Relaxed structures: CdHg2ZnTe4

In CdHg2ZnTe4, every Cd atom was replaced by Be, Mg, Sn or Pb. Each began in the structure of CdHg2ZnTe4, and the atoms and the lattice relaxed within its symmetry.

CdHg2ZnTe4 (Pmm2), relaxed in optB86b-vdW (VASP):
{"group": "Pmm2", "cell": {"a": 4.565, "b": 9.155, "c": 6.457}, "sites": [["Cd", "1a", 0, 0, 0.9991], ["Hg", "2h", 0.5, 0.2607, 0.5007], ["Te", "1c", 0.5, 0, 0.7412], ["Te", "1d", 0.5, 0.5, 0.7808], ["Te", "2g", 0, 0.2616, 0.2375], ["Zn", "1b", 0, 0.5, 0.0026]]}

CdHg2ZnTe4 (Pmm2), relaxed in mBEEF (VASP):
{"group": "Pmm2", "cell": {"a": 4.531, "b": 9.072, "c": 6.462}, "sites": [["Cd", "1a", 0, 0, 0.0005], ["Hg", "2h", 0.5, 0.2588, 0.5006], ["Te", "1c", 0.5, 0, 0.7399], ["Te", "1d", 0.5, 0.5, 0.7738], ["Te", "2g", 0, 0.2617, 0.2422], ["Zn", "1b", 0, 0.5, 0.0004]]}

CdHg2ZnTe4 (Pmm2), relaxed in r2SCAN+rVV10+SOC (our DFT code):
{"group": "Pmm2", "cell": {"a": 4.524, "b": 9.073, "c": 6.38}, "sites": [["Cd", "1a", 0, 0, 0.9996], ["Hg", "2h", 0.5, 0.2609, 0.5007], ["Te", "1c", 0.5, 0, 0.7393], ["Te", "1d", 0.5, 0.5, 0.7795], ["Te", "2g", 0, 0.262, 0.239], ["Zn", "1b", 0, 0.5, 0.0023]]}

CdHg2ZnTe4 (Pmm2), relaxed in r2SCAN0 (our DFT code):
{"group": "Pmm2", "cell": {"a": 4.53, "b": 9.084, "c": 6.418}, "sites": [["Cd", "1a", 0, 0, 0.9996], ["Hg", "2h", 0.5, 0.2598, 0.5005], ["Te", "1c", 0.5, 0, 0.7406], ["Te", "1d", 0.5, 0.5, 0.7771], ["Te", "2g", 0, 0.2614, 0.2397], ["Zn", "1b", 0, 0.5, 0.0022]]}

CdHg2ZnTe4 (Pmm2), relaxed in HSE06 (our DFT code):
{"group": "Pmm2", "cell": {"a": 4.561, "b": 9.141, "c": 6.456}, "sites": [["Cd", "1a", 0, 0, 0.9994], ["Hg", "2h", 0.5, 0.2594, 0.5004], ["Te", "1c", 0.5, 0, 0.7413], ["Te", "1d", 0.5, 0.5, 0.7767], ["Te", "2g", 0, 0.2611, 0.2398], ["Zn", "1b", 0, 0.5, 0.0022]]}

CdHg2ZnTe4 (Pmm2), relaxed in PBEsol+D3 (SIESTA):
{"group": "Pmm2", "cell": {"a": 4.5, "b": 9.012, "c": 6.35}, "sites": [["Cd", "1a", 0, 0, 0.0028], ["Hg", "2h", 0.5, 0.2576, 0.5003], ["Te", "1c", 0.5, 0, 0.7442], ["Te", "1d", 0.5, 0.5, 0.7754], ["Te", "2g", 0, 0.2617, 0.2393], ["Zn", "1b", 0, 0.5, 0.9983]]}

BeHg2ZnTe4 (Pmm2), relaxed in r2SCAN (our DFT code):
{"group": "Pmm2", "cell": {"a": 4.373, "b": 8.741, "c": 6.31}, "sites": [["Be", "1a", 0, 0, 0.0052], ["Hg", "2h", 0.5, 0.2376, 0.5002], ["Te", "1c", 0.5, 0, 0.8014], ["Te", "1d", 0.5, 0.5, 0.761], ["Te", "2g", 0, 0.2374, 0.2179], ["Zn", "1b", 0, 0.5, 0.9961]]}

BeHg2ZnTe4 (Pmm2), relaxed in r2SCAN+rVV10+SOC (our DFT code):
{"group": "Pmm2", "cell": {"a": 4.343, "b": 8.682, "c": 6.252}, "sites": [["Be", "1a", 0, 0, 0.0043], ["Hg", "2h", 0.5, 0.2378, 0.5002], ["Te", "1c", 0.5, 0, 0.8004], ["Te", "1d", 0.5, 0.5, 0.7599], ["Te", "2g", 0, 0.2375, 0.2189], ["Zn", "1b", 0, 0.5, 0.997]]}

BeHg2ZnTe4 (Pmm2), relaxed in r2SCAN0 (our DFT code):
{"group": "Pmm2", "cell": {"a": 4.35, "b": 8.705, "c": 6.271}, "sites": [["Be", "1a", 0, 0, 0.0047], ["Hg", "2h", 0.5, 0.2379, 0.5003], ["Te", "1c", 0.5, 0, 0.7991], ["Te", "1d", 0.5, 0.5, 0.7592], ["Te", "2g", 0, 0.2368, 0.2197], ["Zn", "1b", 0, 0.5, 0.9969]]}

BeHg2ZnTe4 (Pmm2), relaxed in HSE06 (our DFT code):
{"group": "Pmm2", "cell": {"a": 4.369, "b": 8.746, "c": 6.303}, "sites": [["Be", "1a", 0, 0, 0.0051], ["Hg", "2h", 0.5, 0.2371, 0.5004], ["Te", "1c", 0.5, 0, 0.8014], ["Te", "1d", 0.5, 0.5, 0.7583], ["Te", "2g", 0, 0.2356, 0.2189], ["Zn", "1b", 0, 0.5, 0.9966]]}

MgHg2ZnTe4 (Pmm2), relaxed in r2SCAN (our DFT code):
{"group": "Pmm2", "cell": {"a": 4.55, "b": 9.129, "c": 6.396}, "sites": [["Hg", "2h", 0.5, 0.2593, 0.5007], ["Mg", "1a", 0, 0, 0.997], ["Te", "1c", 0.5, 0, 0.7482], ["Te", "1d", 0.5, 0.5, 0.7791], ["Te", "2g", 0, 0.2591, 0.2351], ["Zn", "1b", 0, 0.5, 0.0041]]}

MgHg2ZnTe4 (Pmm2), relaxed in r2SCAN+rVV10+SOC (our DFT code):
{"group": "Pmm2", "cell": {"a": 4.518, "b": 9.069, "c": 6.337}, "sites": [["Hg", "2h", 0.5, 0.2594, 0.5008], ["Mg", "1a", 0, 0, 0.9976], ["Te", "1c", 0.5, 0, 0.7466], ["Te", "1d", 0.5, 0.5, 0.7783], ["Te", "2g", 0, 0.2593, 0.2362], ["Zn", "1b", 0, 0.5, 0.0035]]}

MgHg2ZnTe4 (Pmm2), relaxed in r2SCAN0 (our DFT code):
{"group": "Pmm2", "cell": {"a": 4.521, "b": 9.075, "c": 6.375}, "sites": [["Hg", "2h", 0.5, 0.2584, 0.5006], ["Mg", "1a", 0, 0, 0.9978], ["Te", "1c", 0.5, 0, 0.7475], ["Te", "1d", 0.5, 0.5, 0.776], ["Te", "2g", 0, 0.2588, 0.2371], ["Zn", "1b", 0, 0.5, 0.0033]]}

SnHg2ZnTe4 (Pmm2), unstable to distortion according to a learned potential, relaxed in PBEsol (our DFT code):
{"group": "Pmm2", "cell": {"a": 4.506, "b": 9.82, "c": 6.293}, "sites": [["Hg", "2h", 0.5, 0.2803, 0.5078], ["Sn", "1a", 0, 0, 0.9975], ["Te", "1c", 0.5, 0, 0.6832], ["Te", "1d", 0.5, 0.5, 0.7943], ["Te", "2g", 0, 0.2769, 0.243], ["Zn", "1b", 0, 0.5, 0.0234]]}

SnHg2ZnTe4 (Pmm2), unstable to distortion according to a learned potential, relaxed in r2SCAN0 (our DFT code):
{"group": "Pmm2", "cell": {"a": 4.485, "b": 10.125, "c": 6.21}, "sites": [["Hg", "2h", 0.5, 0.284, 0.5051], ["Sn", "1a", 0, 0, 0.0066], ["Te", "1c", 0.5, 0, 0.6876], ["Te", "1d", 0.5, 0.5, 0.7902], ["Te", "2g", 0, 0.2796, 0.2396], ["Zn", "1b", 0, 0.5, 0.0262]]}

SnHg2ZnTe4 (Pmm2), unstable to distortion according to a learned potential, relaxed in HSE06 (our DFT code):
{"group": "Pmm2", "cell": {"a": 4.534, "b": 9.923, "c": 6.412}, "sites": [["Hg", "2h", 0.5, 0.2823, 0.5052], ["Sn", "1a", 0, 0, 0.9958], ["Te", "1c", 0.5, 0, 0.6871], ["Te", "1d", 0.5, 0.5, 0.7916], ["Te", "2g", 0, 0.2777, 0.2457], ["Zn", "1b", 0, 0.5, 0.0237]]}

PbHg2ZnTe4 (Pmm2), relaxed in r2SCAN (our DFT code):
{"group": "Pmm2", "cell": {"a": 4.574, "b": 9.909, "c": 6.395}, "sites": [["Hg", "2h", 0.5, 0.2832, 0.5075], ["Pb", "1a", 0, 0, 0.9949], ["Te", "1c", 0.5, 0, 0.6746], ["Te", "1d", 0.5, 0.5, 0.7971], ["Te", "2g", 0, 0.2799, 0.2474], ["Zn", "1b", 0, 0.5, 0.0237]]}

PbHg2ZnTe4 (Pmm2), relaxed in optB86b-vdW (VASP):
{"group": "Pmm2", "cell": {"a": 4.581, "b": 9.961, "c": 6.345}, "sites": [["Hg", "2h", 0.5, 0.2823, 0.5098], ["Pb", "1a", 0, 0, 0.9951], ["Te", "1c", 0.5, 0, 0.6715], ["Te", "1d", 0.5, 0.5, 0.7985], ["Te", "2g", 0, 0.278, 0.245], ["Zn", "1b", 0, 0.5, 0.0253]]}

PbHg2ZnTe4 (Pmm2), relaxed in mBEEF (VASP):
{"group": "Pmm2", "cell": {"a": 4.574, "b": 9.661, "c": 6.521}, "sites": [["Hg", "2h", 0.5, 0.2779, 0.5047], ["Pb", "1a", 0, 0, 0.9979], ["Te", "1c", 0.5, 0, 0.6854], ["Te", "1d", 0.5, 0.5, 0.7878], ["Te", "2g", 0, 0.2803, 0.2541], ["Zn", "1b", 0, 0.5, 0.0114]]}

PbHg2ZnTe4 (Pmm2), relaxed in r2SCAN+rVV10+SOC (our DFT code):
{"group": "Pmm2", "cell": {"a": 4.526, "b": 9.917, "c": 6.273}, "sites": [["Hg", "2h", 0.5, 0.2838, 0.5095], ["Pb", "1a", 0, 0, 0.9948], ["Te", "1c", 0.5, 0, 0.6681], ["Te", "1d", 0.5, 0.5, 0.7975], ["Te", "2g", 0, 0.2793, 0.2471], ["Zn", "1b", 0, 0.5, 0.0263]]}

PbHg2ZnTe4 (Pmm2), relaxed in r2SCAN0 (our DFT code):
{"group": "Pmm2", "cell": {"a": 4.538, "b": 9.841, "c": 6.397}, "sites": [["Hg", "2h", 0.5, 0.283, 0.5062], ["Pb", "1a", 0, 0, 0.9959], ["Te", "1c", 0.5, 0, 0.6768], ["Te", "1d", 0.5, 0.5, 0.7934], ["Te", "2g", 0, 0.2803, 0.2498], ["Zn", "1b", 0, 0.5, 0.0219]]}

PbHg2ZnTe4 (Pmm2), relaxed in HSE06 (our DFT code):
{"group": "Pmm2", "cell": {"a": 4.578, "b": 9.809, "c": 6.485}, "sites": [["Hg", "2h", 0.5, 0.2812, 0.5056], ["Pb", "1a", 0, 0, 0.9944], ["Te", "1c", 0.5, 0, 0.68], ["Te", "1d", 0.5, 0.5, 0.7925], ["Te", "2g", 0, 0.2794, 0.2509], ["Zn", "1b", 0, 0.5, 0.0203]]}

PbHg2ZnTe4 (Pmm2), relaxed in PBEsol+D3 (SIESTA):
{"group": "Pmm2", "cell": {"a": 4.542, "b": 9.677, "c": 6.333}, "sites": [["Hg", "2h", 0.5, 0.2784, 0.5088], ["Pb", "1a", 0, 0, 0.9964], ["Te", "1c", 0.5, 0, 0.6725], ["Te", "1d", 0.5, 0.5, 0.7934], ["Te", "2g", 0, 0.2787, 0.2513], ["Zn", "1b", 0, 0.5, 0.0176]]}

MgHg2ZnTe4 (Pmm2), held on the lattice of CdHg2ZnTe4, relaxed in r2SCAN (our DFT code):
{"group": "Pmm2", "cell": {"a": 4.56, "b": 9.142, "c": 6.44}, "sites": [["Hg", "2h", 0.5, 0.2593, 0.5006], ["Mg", "1a", 0, 0, 0.9967], ["Te", "1c", 0.5, 0, 0.748], ["Te", "1d", 0.5, 0.5, 0.779], ["Te", "2g", 0, 0.2592, 0.2354], ["Zn", "1b", 0, 0.5, 0.0042]]}

MgHg2ZnTe4 (Pmm2), held on the lattice of CdHg2ZnTe4, relaxed in r2SCAN+rVV10+SOC (our DFT code):
{"group": "Pmm2", "cell": {"a": 4.524, "b": 9.073, "c": 6.38}, "sites": [["Hg", "2h", 0.5, 0.2595, 0.5007], ["Mg", "1a", 0, 0, 0.9973], ["Te", "1c", 0.5, 0, 0.7465], ["Te", "1d", 0.5, 0.5, 0.7781], ["Te", "2g", 0, 0.2593, 0.2366], ["Zn", "1b", 0, 0.5, 0.0037]]}

MgHg2ZnTe4 (Pmm2), held on the lattice of CdHg2ZnTe4, relaxed in r2SCAN0 (our DFT code):
{"group": "Pmm2", "cell": {"a": 4.529, "b": 9.084, "c": 6.418}, "sites": [["Hg", "2h", 0.5, 0.2585, 0.5005], ["Mg", "1a", 0, 0, 0.9975], ["Te", "1c", 0.5, 0, 0.7473], ["Te", "1d", 0.5, 0.5, 0.7759], ["Te", "2g", 0, 0.2588, 0.2374], ["Zn", "1b", 0, 0.5, 0.0034]]}

MgHg2ZnTe4 (Pmm2), held on the lattice of CdHg2ZnTe4, relaxed in HSE06 (our DFT code):
{"group": "Pmm2", "cell": {"a": 4.561, "b": 9.142, "c": 6.455}, "sites": [["Hg", "2h", 0.5, 0.2577, 0.5004], ["Mg", "1a", 0, 0, 0.9976], ["Te", "1c", 0.5, 0, 0.7485], ["Te", "1d", 0.5, 0.5, 0.7752], ["Te", "2g", 0, 0.2584, 0.2373], ["Zn", "1b", 0, 0.5, 0.0032]]}
